Relaxed structures: In3GaN4

In In3GaN4, every In atom was replaced by Al, Sc or Y. Each began in the structure of In3GaN4, and the atoms and the lattice relaxed within its symmetry.

Sc3GaN4 (P-3m1), relaxed in PBEsol (VASP):
{"group": "P-3m1", "cell": {"a": 3.633, "c": 17.742}, "sites": [["Ga", "2d", "1/3", "2/3", 0.3134], ["N", "2d", "1/3", "2/3", 0.1893], ["N", "2d", "1/3", "2/3", 0.4373], ["N", "2d", "1/3", "2/3", 0.6866], ["N", "2d", "1/3", "2/3", 0.9368], ["Sc", "2d", "1/3", "2/3", 0.0634], ["Sc", "2d", "1/3", "2/3", 0.5642], ["Sc", "2d", "1/3", "2/3", 0.809]]}

Sc3GaN4 (P3m1), held on the lattice of In3GaN4, relaxed in PBEsol (VASP):
{"group": "P3m1", "cell": {"a": 3.448, "c": 22.481}, "sites": [["Ga", "1a", 0, 0, 0.1262], ["Ga", "1c", "2/3", "1/3", 0.7541], ["N", "1a", 0, 0, 0.2153], ["N", "1a", 0, 0, 0.4693], ["N", "1a", 0, 0, 0.7268], ["N", "1a", 0, 0, 0.9692], ["N", "1c", "2/3", "1/3", 0.0989], ["N", "1c", "2/3", "1/3", 0.3413], ["N", "1c", "2/3", "1/3", 0.5972], ["N", "1c", "2/3", "1/3", 0.8432], ["Sc", "1a", 0, 0, 0.3724], ["Sc", "1a", 0, 0, 0.6286], ["Sc", "1a", 0, 0, 0.8721], ["Sc", "1c", "2/3", "1/3", 0.0007], ["Sc", "1c", "2/3", "1/3", 0.2442], ["Sc", "1c", "2/3", "1/3", 0.5002]]}
